Relaxed structures: Sc2O2Se

In Sc2O2Se, every Se atom was replaced by S or Te. Each began in the structure of Sc2O2Se, and the atoms and the lattice relaxed within its symmetry.

Sc2O2S (P-3m1), relaxed in AM05 (VASP):
{"group": "P-3m1", "cell": {"a": 3.514, "c": 6.223}, "sites": [["O", "2d", "1/3", "2/3", 0.6301], ["S", "1a", 0, 0, 0], ["Sc", "2d", "1/3", "2/3", 0.2858]]}

Sc2O2Te (P-3m1), relaxed in r2SCAN (our DFT code):
{"group": "P-3m1", "cell": {"a": 3.66, "c": 6.847}, "sites": [["O", "2d", "1/3", "2/3", 0.6195], ["Sc", "2d", "1/3", "2/3", 0.3123], ["Te", "1a", 0, 0, 0]]}

Sc2O2Te (P-3m1), relaxed in AM05 (VASP):
{"group": "P-3m1", "cell": {"a": 3.619, "c": 6.857}, "sites": [["O", "2d", "1/3", "2/3", 0.6211], ["Sc", "2d", "1/3", "2/3", 0.3128], ["Te", "1a", 0, 0, 0]]}

Sc2O2S (P-3m1), held on the lattice of Sc2O2Se, relaxed in r2SCAN (our DFT code):
{"group": "P-3m1", "cell": {"a": 3.58, "c": 6.452}, "sites": [["O", "2d", "1/3", "2/3", 0.628], ["S", "1a", 0, 0, 0], ["Sc", "2d", "1/3", "2/3", 0.2891]]}

Sc2O2S (P-3m1), held on the lattice of Sc2O2Se, relaxed in PBEsol (our DFT code):
{"group": "P-3m1", "cell": {"a": 3.55, "c": 6.414}, "sites": [["O", "2d", "1/3", "2/3", 0.6287], ["S", "1a", 0, 0, 0], ["Sc", "2d", "1/3", "2/3", 0.2885]]}

Sc2O2S (P-3m1), held on the lattice of Sc2O2Se, relaxed in AM05 (VASP):
{"group": "P-3m1", "cell": {"a": 3.558, "c": 6.428}, "sites": [["O", "2d", "1/3", "2/3", 0.6288], ["S", "1a", 0, 0, 0], ["Sc", "2d", "1/3", "2/3", 0.2883]]}
